Relaxed structures: GaAl5As6

One point defect at a time was put into GaAl5As6: As vacancy (site 1 of 6); As vacancy (site 6 of 6); H interstitial. The perfect cell has 36 atoms. Its lattice was held, and the atoms relaxed.

A neutral As vacancy (site 1 of 6) in GaAl5As6 (P3m1), 36-atom cell, spin-polarized, relaxed in PBEsol (GPAW):
{"group": "P31m", "cell": {"a": 6.947, "c": 19.785}, "sites": [["Al", "1a", 0, 0, 0.1671], ["Al", "1a", 0, 0, 0.4984], ["Al", "1a", 0, 0, 0.8072], ["Al", "2b", "1/3", "2/3", 0.1625], ["Al", "2b", "1/3", "2/3", 0.5076], ["Al", "2b", "1/3", "2/3", 0.8312], ["Al", "3c", 0, 0.3023, 0.6749], ["Al", "3c", 0, 0.3266, 0.994], ["As", "1a", 0, 0, 0.0414], ["As", "1a", 0, 0, 0.3736], ["As", "2b", "1/3", "2/3", 0.0356], ["As", "2b", "1/3", "2/3", 0.38], ["As", "2b", "1/3", "2/3", 0.7074], ["As", "3c", 0, 0.3207, 0.8674], ["As", "3c", 0, 0.3241, 0.5481], ["As", "3c", 0, 0.3366, 0.2071], ["Ga", "3c", 0, 0.3375, 0.3338]]}

A neutral As vacancy (site 6 of 6) in GaAl5As6 (P3m1), 36-atom cell, spin-polarized, relaxed in PBEsol (GPAW):
{"group": "P31m", "cell": {"a": 6.947, "c": 19.785}, "sites": [["Al", "1a", 0, 0, 0.6674], ["Al", "1a", 0, 0, 0.9981], ["Al", "2b", "1/3", "2/3", 0.0072], ["Al", "2b", "1/3", "2/3", 0.6625], ["Al", "3c", 0, 0.6625, 0.8342], ["Al", "3c", 0, 0.6738, 0.4943], ["Al", "3c", 0, 0.6957, 0.1748], ["As", "1a", 0, 0, 0.5419], ["As", "1a", 0, 0, 0.8733], ["As", "2b", "1/3", "2/3", 0.2076], ["As", "2b", "1/3", "2/3", 0.5356], ["As", "2b", "1/3", "2/3", 0.8799], ["As", "3c", 0, 0.6632, 0.7077], ["As", "3c", 0, 0.6757, 0.0479], ["As", "3c", 0, 0.6806, 0.3676], ["Ga", "1a", 0, 0, 0.3034], ["Ga", "2b", "1/3", "2/3", 0.3318]]}

A neutral H interstitial in GaAl5As6 (P3m1), 36-atom cell, relaxed in PBEsol (GPAW):
{"group": "P31m", "cell": {"a": 6.947, "c": 19.785}, "sites": [["Al", "3c", 0, 0.2947, 0.4972], ["Al", "3c", 0, 0.3325, 0.8314], ["Al", "3c", 0, 0.333, 0.1643], ["Al", "3c", 0, 0.6647, 0.6644], ["Al", "3c", 0, 0.6664, 0.9978], ["As", "3c", 0, 0.3316, 0.7068], ["As", "3c", 0, 0.333, 0.3733], ["As", "3c", 0, 0.3331, 0.0397], ["As", "3c", 0, 0.6385, 0.5403], ["As", "3c", 0, 0.666, 0.8733], ["As", "3c", 0, 0.6661, 0.2059], ["Ga", "3c", 0, 0.6678, 0.3306], ["H", "1a", 0, 0, 0.4818]]}
